Relaxed structures: YCo4Si

In YCo4Si, every Y atom was replaced by Sc or Er. Each began in the structure of YCo4Si, and the atoms and the lattice relaxed within its symmetry.

ScCo4Si (P-6m2), held on the lattice of YCo4Si, spin-polarized, relaxed in PBE (VASP):
{"group": "P-6m2", "cell": {"a": 5.054, "c": 3.721}, "sites": [["Co", "1c", "1/3", "2/3", 0], ["Co", "3k", 0.1665, 0.333, 0.5], ["Sc", "1e", "2/3", "1/3", 0], ["Si", "1a", 0, 0, 0]]}
